Relaxed structures: Zr3ZnIn2

Films of Zr3ZnIn2 with (110) faces were cut to different thicknesses. Each has the bulk's composition, and bare surfaces. The in-plane lattice was held at the bulk's, and all atoms relaxed.

The (110) surface of Zr3ZnIn2 (P4/mmm), 4.4 Å film, relaxed in r2SCAN:
12
Lattice="12.7563 0 0 0 4.4122 0 0 0 15.1799" pbc="T T F"
In 2.126 0 6.399
In 10.63 0 6.399
Zr 0 2.206 6.458
Zr 4.269 2.206 6.544
Zr 8.487 2.206 6.544
Zn 6.378 0 6.814
Zn 6.378 2.206 8.366
Zr 4.269 0 8.636
Zr 8.487 0 8.636
Zr 0 0 8.722
In 2.126 2.206 8.781
In 10.63 2.206 8.781

The (110) surface of Zr3ZnIn2 (P4/mmm), 4.4 Å film, relaxed in PBEsol:
12
Lattice="12.6567 0 0 0 4.3599 0 0 0 15.1799" pbc="T T F"
In 2.124 0 6.412
In 10.532 0 6.412
Zr 0 2.18 6.487
Zr 4.266 2.18 6.554
Zr 8.39 2.18 6.554
Zn 6.328 0 6.779
Zn 6.328 2.18 8.401
Zr 4.266 0 8.626
Zr 8.39 0 8.626
Zr 0 0 8.693
In 2.124 2.18 8.768
In 10.532 2.18 8.768

The (110) surface of Zr3ZnIn2 (P4/mmm), 6.5 Å film, relaxed in r2SCAN:
18
Lattice="12.7563 0 0 0 4.4122 0 0 0 17.3599" pbc="T T F"
In 2.201 0 6.342
In 10.556 0 6.342
Zr 0 2.206 6.474
Zn 6.378 0 6.649
Zr 4.445 2.206 6.563
Zr 8.312 2.206 6.563
Zr 0 0 8.68
Zr 4.371 0 8.68
Zr 8.386 0 8.68
In 2.172 2.206 8.68
Zn 6.378 2.206 8.68
In 10.584 2.206 8.68
Zn 6.378 0 10.711
Zr 4.445 2.206 10.796
Zr 8.312 2.206 10.796
Zr 0 2.206 10.886
In 2.201 0 11.018
In 10.556 0 11.018

The (110) surface of Zr3ZnIn2 (P4/mmm), 6.5 Å film, relaxed in PBEsol:
18
Lattice="12.6567 0 0 0 4.3599 0 0 0 17.3599" pbc="T T F"
In 2.189 0 6.372
In 10.468 0 6.372
Zr 0 2.18 6.52
Zn 6.328 0 6.636
Zr 4.417 2.18 6.591
Zr 8.24 2.18 6.591
Zr 0 0 8.68
Zr 4.368 0 8.68
Zr 8.289 0 8.68
In 2.167 2.18 8.68
Zn 6.328 2.18 8.68
In 10.49 2.18 8.68
Zn 6.328 0 10.724
Zr 0 2.18 10.84
Zr 4.417 2.18 10.769
Zr 8.24 2.18 10.769
In 2.189 0 10.988
In 10.468 0 10.988

The (110) surface of Zr3ZnIn2 (P4/mmm), 8.7 Å film, relaxed in r2SCAN:
24
Lattice="12.7563 0 0 0 4.4122 0 0 0 19.5398" pbc="T T F"
In 2.217 0 6.316
In 10.539 0 6.316
Zr 0 2.206 6.45
Zr 4.445 2.206 6.547
Zr 8.311 2.206 6.547
Zn 6.378 0 6.65
In 2.184 2.206 8.602
Zn 6.378 2.206 8.638
In 10.573 2.206 8.602
Zr 0 0 8.664
Zr 4.411 0 8.715
Zr 8.345 0 8.715
Zr 4.411 2.206 10.825
Zr 8.345 2.206 10.825
In 2.184 0 10.937
Zn 6.378 0 10.902
In 10.573 0 10.937
Zr 0 2.206 10.876
Zn 6.378 2.206 12.889
Zr 4.445 0 12.993
Zr 8.311 0 12.993
Zr 0 0 13.09
In 2.217 2.206 13.224
In 10.539 2.206 13.224

The (110) surface of Zr3ZnIn2 (P4/mmm), 8.7 Å film, relaxed in PBEsol:
24
Lattice="12.6567 0 0 0 4.3599 0 0 0 19.5398" pbc="T T F"
In 2.199 0 6.353
In 10.457 0 6.353
Zr 0 2.18 6.5
Zr 4.414 2.18 6.582
Zr 8.242 2.18 6.582
Zn 6.328 0 6.675
In 2.171 2.18 8.616
In 10.485 2.18 8.616
Zr 0 0 8.679
Zr 4.38 0 8.721
Zr 8.276 0 8.721
Zn 6.328 2.18 8.658
Zr 4.38 2.18 10.819
Zr 8.276 2.18 10.819
In 2.171 0 10.924
Zn 6.328 0 10.882
In 10.485 0 10.924
Zr 0 2.18 10.861
Zn 6.328 2.18 12.865
Zr 0 0 13.04
Zr 4.414 0 12.958
Zr 8.242 0 12.958
In 2.199 2.18 13.187
In 10.457 2.18 13.187
